Relaxed structures: Mo2TiN3

In Mo2TiN3 at 1.5 GPa, every Ti atom was replaced by Al, Cr or Ta. Each began in the structure of Mo2TiN3, and the atoms and the lattice relaxed at 1.5 GPa within its symmetry.

Mo2AlN3 (P-3m1), at 1.5 GPa, relaxed in PBEsol (VASP):
{"group": "P-3m1", "cell": {"a": 2.817, "c": 8.04}, "sites": [["Al", "1a", 0, 0, 0], ["Mo", "2d", "1/3", "2/3", 0.321], ["N", "1b", 0, 0, 0.5], ["N", "2d", "1/3", "2/3", 0.8581]]}

Mo2CrN3 (P-3m1), at 1.5 GPa, spin-polarized, relaxed in PBEsol (VASP):
{"group": "P-3m1", "cell": {"a": 2.873, "c": 7.883}, "sites": [["Cr", "1a", 0, 0, 0], ["Mo", "2d", "1/3", "2/3", 0.3203], ["N", "1b", 0, 0, 0.5], ["N", "2d", "1/3", "2/3", 0.8525]]}

Mo2TaN3 (P-3m1), at 1.5 GPa, relaxed in PBEsol (VASP):
{"group": "P-3m1", "cell": {"a": 3.085, "c": 7.349}, "sites": [["Mo", "2d", "1/3", "2/3", 0.3252], ["N", "1b", 0, 0, 0.5], ["N", "2d", "1/3", "2/3", 0.8378], ["Ta", "1a", 0, 0, 0]]}
